Crystal record: ScMnPt4 (F-43m)

This crystal was modelled from ScMnNi4 (F-43m) by replacing Ni by Pt.

Method
r2SCAN: meta-GGA DFT (VASP), gave the structure
PBEsol: plane-wave DFT (VASP), relaxed for itself
SevenNet-0: machine-learned potential, relaxed for itself
rMS-RPBEl: meta-GGA DFT (VASP), relaxed for itself

Computing times, on virtual CPUs of a shared Intel Xeon server
Method | k-points | One run
r2SCAN (VASP) | 9×9×9 | not given
r2SCAN (GPAW) | 9×9×9 | 2 min on 8 CPUs
PBEsol (VASP) | 9×9×9 | not given
r2SCAN+rVV10 (VASP) | 9×9×9 | not given
rMS-RPBEl (VASP) | 9×9×9 | not given
SevenNet-0 | n/a | under 1 s on 1 CPU
PBEsol+DMFT (w2dynamics) | 14×14×14 | not given
One run is the wall time to compute the 6-atom cell from scratch, at fixed geometry with those k-points, plus any analysis of its bands, orbitals and charges, which differs between methods. DMFT's k-points and times are for primitive cells, which can have fewer atoms, and one run covers its bands and all the iterations of its loop.

A machine-learned potential finds that this structure, once disturbed, distorts and gains at least 62 meV per atom. The formation energy's elemental references include antiferromagnetic fcc Mn. rMS-RPBEl is a regularised meta-GGA “made simple”, meant for molecules on metals. The density of states is a broadened average over interpolated bands, and can be 20% or more from the value at the Fermi level itself. Bulk ScMnPt4 was computed with parallel spins. At its relaxed geometry under PBEsol, the lower of two antiparallel starts ends within 15 meV per magnetic atom, so the true order is left open.

Structure
The crystal is cubic (F-43m). Its primitive cell in extended XYZ format, in Å:
6
Lattice="0 3.7137 3.7137 3.7137 0 3.7137 3.7137 3.7137 0" pbc="T T T"
Sc 0 0 0
Mn 5.571 5.571 5.571
Pt 4.639 2.788 4.639
Pt 4.639 4.639 2.788
Pt 2.788 2.788 2.788
Pt 2.788 4.639 4.639

Properties
Method | Formation energy (eV/atom) | Spin moment per atom (μB) | Volume per atom (Å³) | Density of states at E_F (states/eV per atom)
r2SCAN | −0.737 | 0.78 | 17.07 | 0.56
PBEsol | −0.522 | 0.76 | 16.65 | 0.73
SevenNet-0 | −0.588 | n/a | 17.38 | n/a
rMS-RPBEl | n/a | 0.77 | 16.85 | 0.63

It has no band gap in r2SCAN. Dynamical mean-field theory (PBEsol+DMFT in w2dynamics; U = 6 eV and J = 0.76 eV on Mn d) describes the paramagnet at 600 K. Such results depend on U and J. The paramagnet is a metal whose carriers scatter strongly off the large moments of Mn, so no mass enhancement is given. It has unscreened d moments of up to 4.2 μB.

Stability
At 0 K, SevenNet-0 finds it unstable, with imaginary vibration at the zone centre (down to 44i cm⁻¹).